Relaxed structures: Y3Co2Ni

Films of Y3Co2Ni with (110) faces were cut to different thicknesses. Each has the bulk's composition, and bare surfaces. The in-plane lattice was held at the bulk's, and all atoms relaxed.

Y3Co2Ni (P4/mmm), spin-polarized, relaxed in PBEsol:
{"group": "P4/mmm", "cell": {"a": 3.307, "c": 9.939}, "sites": [["Co", "2h", 0.5, 0.5, 0.1682], ["Ni", "1d", 0.5, 0.5, 0.5], ["Y", "1a", 0, 0, 0], ["Y", "2g", 0, 0, 0.3308]]}

Y3Co2Ni (P4/mmm), spin-polarized, relaxed in r2SCAN+rVV10:
{"group": "P4/mmm", "cell": {"a": 3.377, "c": 10.044}, "sites": [["Co", "2h", 0.5, 0.5, 0.1709], ["Ni", "1d", 0.5, 0.5, 0.5], ["Y", "1a", 0, 0, 0], ["Y", "2g", 0, 0, 0.3333]]}

The (110) surface of Y3Co2Ni (P4/mmm), 4.7 Å film, spin-polarized, relaxed in r2SCAN:
12
Lattice="10.0922 0 0 0 4.7968 0 0 0 15.3463" pbc="T T F"
Y 0 2.398 6.175
Y 3.433 2.398 6.33
Y 6.66 2.398 6.33
Ni 5.046 0 6.96
Co 1.626 0 7.254
Co 8.467 0 7.254
Co 1.626 2.398 8.092
Co 8.467 2.398 8.092
Ni 5.046 2.398 8.387
Y 3.433 0 9.016
Y 6.66 0 9.016
Y 0 0 9.171

The (110) surface of Y3Co2Ni (P4/mmm), 4.7 Å film, spin-polarized, relaxed in PBEsol:
12
Lattice="9.9378 0 0 0 4.6766 0 0 0 15.3463" pbc="T T F"
Y 0 2.338 6.325
Y 3.348 2.338 6.331
Y 6.589 2.338 6.331
Ni 4.969 0 6.981
Co 1.7 0 7.195
Co 8.237 0 7.195
Co 1.7 2.338 8.152
Co 8.237 2.338 8.152
Ni 4.969 2.338 8.365
Y 0 0 9.022
Y 3.348 0 9.015
Y 6.589 0 9.015

The (110) surface of Y3Co2Ni (P4/mmm), 4.7 Å film, spin-polarized, relaxed in r2SCAN+rVV10:
12
Lattice="10.0429 0 0 0 4.7755 0 0 0 15.3463" pbc="T T F"
Y 0 2.388 6.158
Y 3.414 2.388 6.325
Y 6.629 2.388 6.325
Ni 5.021 0 6.962
Co 1.606 0 7.256
Co 8.437 0 7.256
Co 1.606 2.388 8.091
Co 8.437 2.388 8.091
Ni 5.021 2.388 8.384
Y 3.414 0 9.021
Y 6.629 0 9.021
Y 0 0 9.188

The (110) surface of Y3Co2Ni (P4/mmm), 7.0 Å film, spin-polarized, relaxed in r2SCAN:
18
Lattice="10.0922 0 0 0 4.7968 0 0 0 17.6925" pbc="T T F"
Y 3.385 2.398 6.436
Y 6.707 2.398 6.436
Y 0 2.398 6.456
Co 1.699 0 6.612
Co 8.393 0 6.612
Ni 5.046 0 6.693
Y 0 0 8.846
Y 3.364 0 8.846
Y 6.728 0 8.846
Co 1.716 2.398 8.846
Ni 5.046 2.398 8.846
Co 8.376 2.398 8.846
Ni 5.046 0 11
Co 1.699 0 11.081
Co 8.393 0 11.081
Y 0 2.398 11.236
Y 3.385 2.398 11.257
Y 6.707 2.398 11.257

The (110) surface of Y3Co2Ni (P4/mmm), 7.0 Å film, spin-polarized, relaxed in PBEsol:
18
Lattice="9.9378 0 0 0 4.6766 0 0 0 17.6925" pbc="T T F"
Y 0 2.338 6.477
Y 3.274 2.338 6.469
Y 6.664 2.338 6.469
Ni 4.969 0 6.721
Co 1.653 0 6.758
Co 8.285 0 6.758
Y 0 0 8.846
Y 3.287 0 8.846
Y 6.65 0 8.846
Co 1.693 2.338 8.846
Ni 4.969 2.338 8.846
Co 8.245 2.338 8.846
Co 1.653 0 10.934
Co 8.285 0 10.934
Ni 4.969 0 10.971
Y 0 2.338 11.216
Y 3.274 2.338 11.224
Y 6.664 2.338 11.224

The (110) surface of Y3Co2Ni (P4/mmm), 7.0 Å film, spin-polarized, relaxed in r2SCAN+rVV10:
18
Lattice="10.0429 0 0 0 4.7755 0 0 0 17.6925" pbc="T T F"
Y 3.369 2.388 6.435
Y 6.674 2.388 6.435
Y 0 2.388 6.456
Co 1.689 0 6.621
Co 8.353 0 6.621
Ni 5.021 0 6.699
Y 0 0 8.846
Y 3.348 0 8.846
Y 6.695 0 8.846
Co 1.708 2.388 8.846
Ni 5.021 2.388 8.846
Co 8.335 2.388 8.846
Ni 5.021 0 10.994
Co 1.689 0 11.072
Co 8.353 0 11.072
Y 0 2.388 11.236
Y 3.369 2.388 11.258
Y 6.674 2.388 11.258

The (110) surface of Y3Co2Ni (P4/mmm), 9.4 Å film, spin-polarized, relaxed in r2SCAN:
24
Lattice="10.0922 0 0 0 4.7968 0 0 0 20.0388" pbc="T T F"
Y 0 2.398 6.419
Y 3.379 2.398 6.374
Y 6.713 2.398 6.374
Co 1.703 0 6.639
Co 8.389 0 6.639
Ni 5.046 0 6.722
Ni 5.046 2.398 8.621
Co 1.723 2.398 8.717
Co 8.369 2.398 8.717
Y 0 0 8.856
Y 3.366 0 8.854
Y 6.726 0 8.854
Y 0 2.398 11.183
Y 3.366 2.398 11.185
Y 6.726 2.398 11.185
Co 1.723 0 11.322
Co 8.369 0 11.322
Ni 5.046 0 11.417
Ni 5.046 2.398 13.317
Co 1.703 2.398 13.4
Co 8.389 2.398 13.4
Y 0 0 13.62
Y 3.379 0 13.665
Y 6.713 0 13.665

The (110) surface of Y3Co2Ni (P4/mmm), 9.4 Å film, spin-polarized, relaxed in PBEsol:
24
Lattice="9.9378 0 0 0 4.6766 0 0 0 20.0388" pbc="T T F"
Y 3.274 2.338 6.428
Y 6.664 2.338 6.428
Y 0 2.338 6.484
Ni 4.969 0 6.8
Co 1.666 0 6.878
Co 8.271 0 6.878
Ni 4.969 2.338 8.589
Co 1.687 2.338 8.651
Co 8.251 2.338 8.651
Y 0 0 8.906
Y 3.291 0 8.892
Y 6.647 0 8.892
Y 0 2.338 11.133
Y 3.291 2.338 11.147
Y 6.647 2.338 11.147
Co 1.687 0 11.388
Co 8.251 0 11.388
Ni 4.969 0 11.45
Co 1.666 2.338 13.161
Ni 4.969 2.338 13.239
Co 8.271 2.338 13.161
Y 0 0 13.555
Y 3.274 0 13.61
Y 6.664 0 13.61

The (110) surface of Y3Co2Ni (P4/mmm), 9.4 Å film, spin-polarized, relaxed in r2SCAN+rVV10:
24
Lattice="10.0429 0 0 0 4.7755 0 0 0 20.0388" pbc="T T F"
Y 0 2.388 6.425
Y 3.363 2.388 6.378
Y 6.68 2.388 6.378
Co 1.695 0 6.655
Ni 5.021 0 6.733
Co 8.348 0 6.655
Ni 5.021 2.388 8.628
Co 1.715 2.388 8.72
Co 8.328 2.388 8.72
Y 0 0 8.862
Y 3.351 0 8.862
Y 6.692 0 8.862
Y 0 2.388 11.177
Y 3.351 2.388 11.177
Y 6.692 2.388 11.177
Co 1.715 0 11.318
Co 8.328 0 11.318
Ni 5.021 0 11.411
Ni 5.021 2.388 13.306
Co 1.695 2.388 13.384
Co 8.348 2.388 13.384
Y 0 0 13.614
Y 3.363 0 13.661
Y 6.68 0 13.661
